Relaxed structures: Hg3ZrSe2Br6

Films of Hg3ZrSe2Br6 with (001) faces were cut to different thicknesses. Each has the bulk's composition, and bare surfaces. The in-plane lattice was held at the bulk's, and all atoms relaxed.

The (001) surface of Hg3ZrSe2Br6 (P21/c), 6.8 Å film, relaxed in HSE06:
12
Lattice="7.2314 0 0 0 7.8021 0 0 0 19.4568" pbc="T T F"
Se 0.237 4.162 7.273
Br 2.478 0.756 7.446
Hg 1.257 6.346 7.441
Br 6.046 0.765 8.607
Br 4.135 5.459 8.758
Zr 3.829 0 9.728
Hg 0.213 3.901 9.728
Br 3.523 2.343 10.699
Br 1.612 7.037 10.85
Hg 6.401 1.456 12.016
Br 5.18 7.046 12.01
Se 0.189 3.64 12.184

The (001) surface of Hg3ZrSe2Br6 (P21/c), 6.8 Å film, relaxed in PBEsol:
12
Lattice="6.9116 0 0 0 7.6411 0 0 0 19.4568" pbc="T T F"
Se 0.227 4.036 7.275
Br 2.394 0.817 7.45
Hg 1.162 6.253 7.483
Br 5.883 0.777 8.637
Br 3.973 5.31 8.746
Zr 3.66 0 9.728
Hg 0.204 3.821 9.728
Br 3.347 2.332 10.71
Br 1.436 6.864 10.82
Hg 6.157 1.388 11.974
Br 4.925 6.824 12.007
Se 0.18 3.605 12.182

The (001) surface of Hg3ZrSe2Br6 (P21/c), 6.8 Å film, relaxed in r2SCAN:
12
Lattice="7.0868 0 0 0 7.7174 0 0 0 19.4568" pbc="T T F"
Se 0.238 4.086 7.264
Br 2.433 0.799 7.444
Hg 1.18 6.306 7.438
Br 5.983 0.778 8.612
Br 4.057 5.373 8.736
Zr 3.752 0 9.728
Hg 0.209 3.859 9.728
Br 3.448 2.345 10.721
Br 1.522 6.939 10.845
Hg 6.325 1.411 12.019
Br 5.072 6.918 12.013
Se 0.18 3.632 12.193

The (001) surface of Hg3ZrSe2Br6 (P21/c), 13.5 Å film, relaxed in HSE06:
24
Lattice="7.2314 0 0 0 7.8021 0 0 0 26.2153" pbc="T T F"
Br 2.435 0.617 7.307
Se 0.786 4.317 7.271
Hg 7.1 6.541 7.708
Br 5.929 0.948 8.197
Br 4.242 5.464 8.695
Zr 3.625 0.002 9.513
Hg 0.37 3.692 9.613
Br 3.156 2.384 10.459
Br 1.43 6.919 10.61
Br 5.072 7.396 11.695
Se 6.533 3.359 11.902
Hg 0.266 1.272 12.931
Hg 0.373 5.173 13.284
Se 1.338 7.26 14.313
Br 2.798 3.495 14.52
Br 6.441 3.018 15.605
Br 4.715 6.285 15.756
Hg 0.269 7.593 16.602
Zr 4.245 3.903 16.703
Br 3.629 1.563 17.52
Br 1.942 4.849 18.018
Hg 0.771 2.64 18.507
Se 7.084 0.416 18.944
Br 5.435 4.518 18.908

The (001) surface of Hg3ZrSe2Br6 (P21/c), 13.5 Å film, relaxed in PBEsol:
24
Lattice="6.9116 0 0 0 7.6411 0 0 0 26.2153" pbc="T T F"
Se 0.743 4.165 7.316
Br 2.259 0.674 7.429
Hg 6.837 6.421 7.791
Br 5.657 0.984 8.379
Br 4.024 5.313 8.812
Zr 3.417 7.635 9.649
Hg 0.262 3.599 9.663
Br 2.902 2.36 10.624
Br 1.193 6.735 10.652
Se 6.085 3.309 11.941
Br 4.744 7.208 11.874
Hg 0.266 1.263 12.919
Hg 0.345 5.084 13.296
Br 2.779 3.388 14.341
Se 1.438 7.13 14.275
Br 6.329 2.915 15.563
Br 4.62 6.18 15.592
Zr 4.106 3.815 16.566
Hg 0.349 7.419 16.553
Br 3.498 1.493 17.403
Br 1.866 4.805 17.836
Hg 0.686 2.601 18.425
Br 5.264 4.495 18.787
Se 6.78 0.344 18.9

The (001) surface of Hg3ZrSe2Br6 (P21/c), 13.5 Å film, relaxed in r2SCAN:
24
Lattice="7.0868 0 0 0 7.7174 0 0 0 26.2153" pbc="T T F"
Se 0.744 4.237 7.26
Br 2.356 0.64 7.364
Hg 6.981 6.489 7.716
Br 5.802 0.98 8.324
Br 4.154 5.36 8.768
Hg 0.271 3.661 9.614
Zr 3.52 7.701 9.601
Br 2.975 2.355 10.581
Br 1.289 6.787 10.614
Br 4.889 7.285 11.825
Se 6.296 3.344 11.919
Hg 0.329 1.325 12.945
Hg 0.297 5.184 13.27
Se 1.417 7.202 14.296
Br 2.824 3.426 14.391
Br 6.424 2.928 15.601
Br 4.738 6.214 15.634
Zr 4.193 3.842 16.614
Hg 0.356 7.519 16.601
Br 3.56 1.501 17.448
Br 1.911 4.839 17.891
Hg 0.733 2.63 18.499
Br 5.357 4.499 18.851
Se 6.97 0.378 18.956

The (001) surface of Hg3ZrSe2Br6 (P21/c), 20.3 Å film, relaxed in HSE06:
36
Lattice="7.2314 0 0 0 7.8021 0 0 0 32.9738" pbc="T T F"
Br 2.474 0.766 7.219
Se 0.795 4.495 7.254
Hg 7.135 6.739 7.639
Br 5.958 1.144 8.111
Br 4.285 5.643 8.65
Zr 3.666 0.191 9.436
Hg 0.326 3.939 9.602
Br 3.159 2.573 10.356
Br 1.475 7.109 10.54
Br 5.13 7.635 11.615
Se 6.507 3.631 11.906
Hg 0.372 1.606 12.921
Hg 0.347 5.51 13.196
Br 2.832 3.542 14.188
Se 1.484 7.533 14.192
Br 5.075 6.108 15.512
Br 6.154 2.595 15.616
Hg 0.426 0 16.487
Zr 4.042 3.901 16.487
Br 1.93 5.207 17.358
Br 3.008 1.694 17.461
Se 6.6 0.269 18.782
Br 5.252 4.261 18.786
Hg 0.506 2.292 19.778
Hg 0.481 6.196 20.053
Se 1.576 4.171 21.068
Br 2.954 0.167 21.358
Br 6.608 0.693 22.433
Br 4.925 5.229 22.618
Hg 0.526 3.863 23.372
Zr 4.418 7.611 23.538
Br 3.799 2.16 24.324
Br 2.126 6.658 24.863
Hg 0.949 1.063 25.335
Se 0.057 3.307 25.72
Br 5.609 7.036 25.755

The (001) surface of Hg3ZrSe2Br6 (P21/c), 20.3 Å film, relaxed in PBEsol:
36
Lattice="6.9116 0 0 0 7.6411 0 0 0 32.9738" pbc="T T F"
Se 0.752 4.335 7.347
Br 2.296 0.825 7.386
Hg 6.877 6.611 7.78
Br 5.689 1.172 8.358
Br 4.057 5.493 8.801
Zr 3.449 0.178 9.622
Hg 0.222 3.816 9.694
Br 2.913 2.549 10.557
Br 1.231 6.922 10.639
Br 4.779 7.421 11.853
Se 6.05 3.522 11.974
Hg 0.313 1.515 12.934
Hg 0.297 5.336 13.281
Br 2.708 3.407 14.181
Se 1.506 7.341 14.217
Br 4.79 6.068 15.517
Br 6.04 2.642 15.641
Hg 0.407 0 16.487
Zr 3.863 3.821 16.487
Br 1.686 4.999 17.333
Br 2.937 1.573 17.457
Se 6.22 0.3 18.756
Br 5.018 4.234 18.793
Hg 0.518 2.305 19.693
Hg 0.502 6.126 20.04
Se 1.676 4.119 20.999
Br 2.947 0.22 21.12
Br 6.496 0.719 22.334
Br 4.813 5.092 22.417
Hg 0.593 3.825 23.28
Zr 4.277 7.463 23.352
Br 3.669 2.148 24.173
Br 2.038 6.469 24.616
Hg 0.849 1.03 25.194
Se 0.063 3.306 25.627
Br 5.43 6.816 25.588

The (001) surface of Hg3ZrSe2Br6 (P21/c), 20.3 Å film, relaxed in r2SCAN:
36
Lattice="7.0868 0 0 0 7.7174 0 0 0 32.9738" pbc="T T F"
Br 2.382 0.787 7.285
Se 0.747 4.401 7.252
Hg 7.007 6.669 7.668
Br 5.826 1.163 8.264
Br 4.178 5.537 8.717
Zr 3.543 0.165 9.534
Hg 0.232 3.868 9.608
Br 2.988 2.543 10.473
Br 1.317 6.972 10.563
Br 4.912 7.488 11.768
Se 6.269 3.556 11.921
Hg 0.361 1.557 12.913
Hg 0.294 5.41 13.229
Br 2.809 3.457 14.157
Se 1.498 7.414 14.2
Br 4.906 6.128 15.538
Br 6.161 2.67 15.64
Hg 0.418 0 16.487
Zr 3.961 3.859 16.487
Br 1.761 5.047 17.334
Br 3.016 1.59 17.436
Se 6.424 0.303 18.774
Br 5.113 4.261 18.817
Hg 0.541 2.308 19.744
Hg 0.474 6.16 20.061
Se 1.653 4.161 21.053
Br 3.01 0.229 21.206
Br 6.605 0.746 22.41
Br 4.934 5.174 22.501
Hg 0.604 3.849 23.366
Zr 4.379 7.552 23.439
Br 3.744 2.18 24.257
Br 2.096 6.555 24.71
Hg 0.915 1.048 25.306
Se 0.088 3.317 25.722
Br 5.54 6.93 25.689
